Tetragonal PdNi9Al2 from first principles

The starting structure is Materials Project mp-1228554.

VASP relaxed the atoms and the lattice in PBE, with PBE PAW potentials (Al, Ni_pv, Pd), a 520 eV cutoff, Gaussian smearing of 0.1 eV and 7×7×3 k-points along the computed cell's own vectors. The spins are collinear and spin–orbit coupling is left out, so no moment has an orbital part. An atom's moment is the part within a sphere round it, so the atoms' moments needn't add up to the cell's. In a test, a search of spin orders like the one below ended with antiparallel spins for three in four known antiferromagnets, and with parallel ones for seven in eight ferromagnets.

Computing times, on virtual CPUs of a shared Intel Xeon server
Method | k-points | Work | Runs | Total CPU time
PBE (VASP) | 7×7×3 | 1 cell of 12 atoms, relaxed | 6 | 4 h
A total includes any relaxation, mostly from another method's geometry, and further runs for band edges, spin states, other properties or references, whose cells and meshes can differ.

The PBE formation energy is against the pure elements, each relaxed by the same method, and has no fitted corrections. In a test on known compounds, such values lay typically 0.05 eV per atom from measured enthalpies, and over 0.18 in one case of ten. It doesn't show whether the crystal is stable against other compounds.

The crystal is tetragonal (P4/mmm). Its 12-atom cell in JSON:
{"lattice_angstrom": [[3.5884, 0.0, 0.0], [0.0, 3.5884, 0.0], [0.0, 0.0, 10.6998]], "species": ["Al", "Al", "Ni", "Ni", "Ni", "Ni", "Ni", "Ni", "Ni", "Ni", "Ni", "Pd"], "fractional": [[0.0, 0.0, 0.3364], [0.0, 0.0, 0.6636], [0.5, 0.5, 0.0], [0.5, 0.5, 0.3356], [0.5, 0.5, 0.6644], [0.5, 0.0, 0.1726], [0.5, 0.0, 0.5], [0.5, 0.0, 0.8274], [0.0, 0.5, 0.1726], [0.0, 0.5, 0.5], [0.0, 0.5, 0.8274], [0.0, 0.0, 0.0]]}

Spin moments in μB, in the same order of atoms:
PBE: −0.01 −0.01 0.38 0.27 0.27 0.32 0.21 0.32 0.32 0.21 0.32 0.07

Property | Method and value
Net spin moment of the 12-atom cell | PBE gives 2.45 μB
Formation energy | PBE gives −0.268 eV/atom
Volume | PBE gives 11.48 Å³ per atom

In PBE the state given has parallel spins, and no gap or one of under 0.1 eV. Its spins started with sizes of 1.5 μB on Ni. The crystal was first relaxed from a start with parallel spins, and two other patterns of signs were then tried at that geometry. The first state is the one given. The nearest other had antiparallel spins that cancel, and lay 2 meV per atom of Ni above it. So small a difference leaves the true order open. The relaxation kept the symmetry of the atoms and their starting spins. Any distortions of under 0.02 Å were then averaged out.